Relaxed structures from a DFT study of Na on Al's site in Y3Al5O12 (Ia-3d)

They can include metastable forms and reference structures, such as a clean host or a free molecule. Learned potentials proposed many of the starting structures, and made any amorphous part.

A periodic cell (Al19NaO48Y12, charge -2), relaxed in DD-RSH-CAM:
80
Lattice="6.0052 6.0052 -6.0052 6.0052 6.0052 6.0052 6.0052 -6.0052 -6.0052" pbc="T T T"
O 11.636 0.78 -9.977
Al 10.508 0.03 -8.927
O 13.243 2.451 -8.641
O 9.324 1.209 -8.361
Al 12.015 3.002 -7.527
O 8.461 3.388 -7.196
O 7.788 -0.404 -6.594
O 6.789 -3.972 -6.383
O 11.426 1.781 -6.409
O 12.584 4.204 -6.369
Al 9.011 -1.522 -6.005
Al 6.007 -0.001 -6.006
Y 8.988 1.488 -6.003
Al 9.092 4.5 -5.975
Y 15.057 4.518 -6.023
O 6.653 1.751 -5.645
O 10.212 -0.364 -5.434
O 13.762 6.368 -5.361
O 8.041 5.626 -5.225
O 8.461 -2.634 -4.776
O 14.429 2.645 -4.789
O 9.657 3.314 -4.797
Y 6.023 -3.049 -4.519
Al 5.975 2.919 -4.503
Y 12.016 2.981 -4.515
O 12.374 0.645 -4.255
O 6.369 -0.574 -4.207
O 11.609 5.419 -4.225
O 8.652 1.217 -3.591
O 15.403 4.813 -3.553
O 9.379 7.236 -3.554
O 7.197 3.55 -3.391
O 13.23 8.42 -3.361
O 4.798 2.353 -3.317
Al 3.004 -3.003 -3.004
Y 4.514 -0.005 -2.984
Al 7.528 -0.003 -3.006
Y 10.523 -0.016 -2.962
Al 3.004 3.001 -3.004
Al 9.01 3.002 -3.004
Y 7.497 6.019 -3.047
Al 10.491 6.007 -3.002
Y 13.505 6.006 -3.026
O 13.222 3.649 -2.69
O 4.791 -2.418 -2.647
O 10.823 2.453 -2.616
O 8.64 -1.232 -2.454
O 2.617 1.189 -2.455
O 9.367 4.786 -2.416
O 6.409 0.585 -1.783
O 5.646 5.359 -1.753
O 11.65 6.576 -1.802
Y 6.006 3.024 -1.492
Al 12.044 3.084 -1.504
Y 11.997 9.051 -1.491
O 8.363 2.687 -1.211
O 3.591 3.358 -1.219
O 9.559 8.638 -1.233
O 9.98 0.376 -0.784
O 4.257 -0.364 -0.648
O 7.807 6.367 -0.574
O 11.366 4.253 -0.362
Na 0.002 -0.002 -0.001
Al 6.007 -0.001 -0.001
Y 2.96 1.485 0.016
Al 8.928 1.502 -0.033
Y 9.031 4.513 -0.005
Al 6.007 6.004 -0.001
Al 9.008 7.525 -0.004
O 5.434 1.8 0.361
O 6.593 4.222 0.403
O 11.23 9.974 0.375
O 10.23 6.408 0.585
O 9.56 2.615 1.189
Al 6.005 3 1.52
O 8.695 4.793 2.353
O 4.775 3.552 2.632
Al 7.511 5.973 2.919
Al 3.004 3.002 3.001
O 6.383 5.223 3.969

A periodic cell (Al19NaO48Y12, charge -1, net moment 1 μB), relaxed in DD-RSH-CAM:
80
Lattice="6.0052 6.0052 -6.0052 6.0052 6.0052 6.0052 6.0052 -6.0052 -6.0052" pbc="T T T"
O 11.585 0.826 -9.96
Al 10.447 -0.019 -8.817
O 13.156 2.33 -8.691
O 9.328 1.214 -8.342
Al 11.993 2.981 -7.532
O 8.457 3.392 -7.197
O 7.79 -0.397 -6.588
O 6.771 -3.953 -6.351
O 11.415 1.771 -6.406
O 12.589 4.187 -6.389
Al 9.012 -1.513 -6.001
Y 8.982 1.496 -5.985
Al 9.088 4.499 -5.972
Y 15.046 4.505 -6.044
Al 12.012 5.999 -6.008
O 6.649 1.765 -5.64
O 10.22 -0.365 -5.441
O 13.768 6.36 -5.371
O 8.023 5.629 -5.223
O 8.458 -2.627 -4.766
O 14.433 2.648 -4.784
O 9.652 3.317 -4.79
Y 6.074 -2.878 -4.554
Al 5.973 2.934 -4.498
Y 12.018 2.978 -4.518
O 12.378 0.645 -4.256
O 6.374 -0.573 -4.215
O 11.617 5.413 -4.228
O 8.658 1.205 -3.583
O 15.406 4.825 -3.552
O 9.384 7.225 -3.557
O 7.204 3.561 -3.382
O 13.245 8.427 -3.365
O 4.797 2.365 -3.31
Al 3.013 -2.992 -3.009
Y 4.512 0.012 -2.975
Al 7.525 -0.003 -3
Y 10.524 -0.038 -2.977
Al 2.998 2.995 -2.999
Al 9.027 2.98 -3.001
Y 7.58 5.935 -3.03
Al 10.514 6.012 -3.005
Y 13.489 6.018 -3.04
Al 9.036 8.988 -3.015
O 4.797 -2.404 -2.663
O 13.225 3.649 -2.691
O 10.827 2.435 -2.618
O 8.607 -1.266 -2.463
O 2.614 1.191 -2.439
O 9.387 4.786 -2.42
O 6.409 0.588 -1.782
O 5.68 5.385 -1.77
O 11.659 6.606 -1.813
Y 6.019 2.995 -1.483
Al 12.042 3.082 -1.514
Y 12.017 9.059 -1.49
O 8.374 2.687 -1.213
O 3.594 3.371 -1.217
O 9.517 8.629 -1.245
O 9.992 0.363 -0.773
O 4.25 -0.36 -0.637
O 7.815 6.357 -0.575
O 11.374 4.284 -0.394
Y 2.969 1.489 0.015
Al 8.937 1.502 -0.035
Y 9.039 4.512 0.01
Al 6.02 6.007 0.011
Al 12.009 6.037 -0.022
Al 9.006 7.522 0.003
O 5.435 1.795 0.367
O 6.592 4.221 0.395
O 11.238 10.002 0.381
O 10.238 6.418 0.586
O 9.582 2.609 1.184
Al 6.013 3 1.518
O 8.703 4.801 2.346
O 4.781 3.544 2.634
Al 7.516 5.977 2.912
O 6.389 5.222 3.958
Na 6.038 6.01 5.939

A periodic cell (Al19NaO48Y12, charge +2), relaxed in DD-RSH-CAM:
80
Lattice="6.0052 6.0052 -6.0052 6.0052 6.0052 6.0052 6.0052 -6.0052 -6.0052" pbc="T T T"
O 11.62 0.826 -9.941
Al 14.99 3.02 -8.981
Al 10.483 0.053 -8.903
O 13.249 2.491 -8.631
O 9.258 1.224 -8.374
Al 12.014 2.992 -7.508
O 8.291 3.425 -7.263
O 7.761 -0.423 -6.625
O 11.411 1.764 -6.417
O 12.623 4.172 -6.364
Al 12.015 0.012 -6.054
Y 8.94 1.494 -6.086
Al 8.959 -1.537 -6.026
Al 6.038 -0.049 -5.957
Al 9.04 4.506 -6.029
Al 12.021 5.931 -6.039
Y 14.985 4.397 -5.938
O 6.646 1.703 -5.638
Na 6.129 5.659 -5.552
O 10.154 -0.358 -5.441
O 13.847 6.235 -5.38
O 8.14 5.699 -5.173
O 9.599 3.298 -4.891
O 8.393 -2.681 -4.813
O 14.428 2.61 -4.779
Y 11.96 2.995 -4.569
Al 5.968 2.856 -4.49
Y 5.923 -3.033 -4.434
O 6.387 -0.62 -4.172
O 12.349 0.655 -4.242
O 11.613 5.393 -4.242
O 8.609 1.214 -3.591
O 15.42 4.786 -3.543
O 9.45 7.299 -3.539
O 7.19 3.558 -3.417
Y 10.437 0.001 -3.284
O 4.799 2.331 -3.31
Al 8.959 3.039 -3.133
Al 3.019 -2.931 -2.968
Y 4.53 0.004 -2.965
Al 3.034 2.983 -2.972
Y 13.498 5.879 -2.981
Al 10.495 5.998 -3.03
Y 7.52 6.114 -2.96
Al 7.508 -0.004 -2.948
O 10.681 2.5 -2.715
O 13.178 3.605 -2.688
O 4.78 -2.405 -2.597
O 2.65 1.243 -2.404
O 9.355 4.786 -2.416
O 8.733 -1.144 -2.344
O 6.385 0.558 -1.754
O 5.643 5.388 -1.765
O 11.656 6.577 -1.818
Al 11.871 3.145 -1.644
Y 5.994 3.07 -1.517
Y 11.863 8.827 -1.445
O 11.638 0.606 -1.313
O 3.589 3.35 -1.197
O 9.541 8.604 -1.237
O 8.2 2.668 -0.964
O 4.269 -0.408 -0.658
O 12.373 1.649 -0.741
O 7.811 6.368 -0.58
O 11.434 4.185 -0.342
Y 9.061 4.54 -0.06
Al 9.022 7.491 0.008
Y 3.198 1.459 0.095
O 11.177 9.865 0.331
O 5.453 1.792 0.356
O 6.511 4.292 0.398
Al 8.266 1.88 0.605
O 10.258 6.378 0.575
O 9.63 2.715 1.275
Al 5.918 3.077 1.469
O 7.327 2.343 2.238
O 8.626 4.836 2.406
O 4.828 3.651 2.687
Al 7.577 6.129 2.866
O 6.463 5.57 4.227

A periodic cell (Al19NaO48Y12, charge -1, net moment 1 μB), relaxed in HSE06:
80
Lattice="6.0052 6.0052 -6.0052 6.0052 6.0052 6.0052 6.0052 -6.0052 -6.0052" pbc="T T T"
O 11.65 0.774 -9.99
Al 10.511 0.03 -8.93
O 13.287 2.441 -8.595
O 9.326 1.211 -8.355
Al 12.019 2.998 -7.517
O 8.444 3.381 -7.206
O 7.796 -0.393 -6.601
O 6.792 -3.98 -6.38
O 11.412 1.779 -6.399
O 12.592 4.214 -6.362
Y 14.899 4.56 -6.052
Al 9.016 -1.517 -6.003
Y 9.023 1.482 -6.001
Al 9.079 4.495 -5.973
O 6.652 1.774 -5.672
O 10.224 -0.371 -5.404
O 13.738 6.399 -5.348
O 8.011 5.619 -5.218
O 8.451 -2.632 -4.771
O 14.402 2.66 -4.783
O 9.663 3.313 -4.794
Y 6.042 -3.033 -4.52
Al 5.996 2.85 -4.467
Y 12.002 2.981 -4.499
O 6.378 -0.584 -4.212
O 12.379 0.648 -4.239
O 11.606 5.408 -4.226
O 8.647 1.216 -3.602
O 15.415 4.813 -3.593
O 9.393 7.253 -3.526
O 7.184 3.573 -3.406
O 13.242 8.409 -3.392
O 4.787 2.333 -3.32
Al 3.031 -3.008 -3.019
Y 4.514 -0.019 -2.98
Al 7.526 -0.005 -3.002
Y 10.529 -0.017 -2.953
Al 9.013 2.999 -3.001
Al 15.005 3.008 -3.001
Y 7.501 6.035 -3.021
Al 10.499 6.002 -2.993
Y 13.511 5.996 -3.016
O 13.219 3.667 -2.686
O 4.805 -2.413 -2.645
O 10.816 2.421 -2.609
O 8.636 -1.244 -2.429
O 2.62 1.196 -2.434
O 9.368 4.781 -2.407
O 6.407 0.596 -1.778
O 11.665 6.594 -1.802
O 5.649 5.355 -1.747
Y 12.108 9.031 -1.567
Y 5.994 3.029 -1.488
Al 12.039 3.077 -1.504
O 8.35 2.687 -1.217
O 3.601 3.369 -1.227
O 9.684 8.672 -1.144
O 9.974 0.347 -0.758
O 4.242 -0.368 -0.655
O 7.822 6.388 -0.58
O 11.361 4.254 -0.364
Al 5.978 0.017 0.004
Na 12.003 0.028 -0.009
Y 2.954 1.483 -0.002
Al 8.935 1.515 -0.026
Y 9.032 4.515 -0.007
Al 6.016 6.006 0.009
Al 12.016 5.998 -0.007
Al 9.023 7.523 0.044
O 5.39 1.805 0.354
O 6.617 4.227 0.393
O 11.133 9.926 0.363
O 10.245 6.403 0.616
O 9.593 2.621 1.187
Al 6.002 3.003 1.495
O 8.695 4.787 2.352
O 4.792 3.567 2.635
Al 7.517 5.974 2.94
Al 3.027 3.018 2.982
O 6.391 5.214 4.009

A periodic cell (Al19NaO48Y12, charge -1, net moment 1 μB), relaxed in HSE06:
80
Lattice="6.0052 6.0052 -6.0052 6.0052 6.0052 6.0052 6.0052 -6.0052 -6.0052" pbc="T T T"
O 11.633 0.787 -10.004
Al 10.505 0.029 -8.941
O 13.265 2.487 -8.624
O 9.321 1.208 -8.358
Al 12.01 3.009 -7.52
O 8.43 3.39 -7.203
O 7.787 -0.401 -6.604
O 6.793 -3.986 -6.368
O 11.415 1.774 -6.417
O 12.6 4.201 -6.355
Al 9.007 -1.517 -5.998
Al 6.008 0.003 -5.998
Y 8.989 1.499 -6.019
Al 9.085 4.496 -5.981
Al 12.002 5.993 -5.999
Y 15.039 4.438 -5.915
O 6.655 1.76 -5.639
O 10.225 -0.365 -5.424
O 13.778 6.336 -5.356
O 8.028 5.623 -5.224
O 14.416 2.61 -4.778
O 9.674 3.315 -4.8
O 8.457 -2.592 -4.725
Y 6.043 -3.027 -4.51
Al 5.975 2.933 -4.496
Y 12.004 2.981 -4.509
O 12.408 0.65 -4.282
O 6.393 -0.583 -4.188
O 11.615 5.401 -4.217
O 8.669 1.218 -3.625
O 15.396 4.8 -3.571
O 9.379 7.226 -3.562
O 7.202 3.57 -3.389
O 13.229 8.403 -3.365
O 4.79 2.348 -3.318
Y 10.57 -0.049 -3.115
Y 7.49 5.99 -3.056
Y 4.516 -0.011 -2.98
Al 7.523 0.051 -2.989
Al 3 2.981 -2.978
Al 9.016 2.997 -3.014
Al 10.495 5.996 -2.995
Y 13.496 6.002 -2.994
Al 9.033 8.964 -2.982
Al 15.012 9.002 -3.004
O 13.225 3.649 -2.686
O 4.784 -2.412 -2.65
O 10.825 2.406 -2.605
O 2.621 1.182 -2.42
O 9.376 4.768 -2.405
O 8.672 -1.131 -2.308
O 6.404 0.618 -1.766
O 5.639 5.345 -1.766
O 11.641 6.597 -1.79
Y 5.987 3.022 -1.492
Al 12.045 3.073 -1.501
Y 12 9.052 -1.481
O 8.338 2.676 -1.226
O 3.594 3.353 -1.203
O 9.577 8.633 -1.218
O 9.917 0.348 -0.894
O 4.256 -0.37 -0.653
O 7.814 6.354 -0.62
O 11.365 4.252 -0.358
Na 0.022 -0.007 -0.016
Y 2.977 1.479 0.035
Al 8.852 1.524 -0.021
Y 9.039 4.509 -0.013
Al 6.026 6.005 -0.032
Al 9.01 7.496 -0.006
O 5.42 1.789 0.373
O 6.604 4.221 0.4
O 11.223 10.009 0.384
O 10.234 6.394 0.61
O 9.58 2.587 1.168
Al 6.003 2.998 1.519
O 8.696 4.781 2.34
O 4.763 3.569 2.632
Al 7.524 5.972 2.924
O 6.359 5.236 3.963
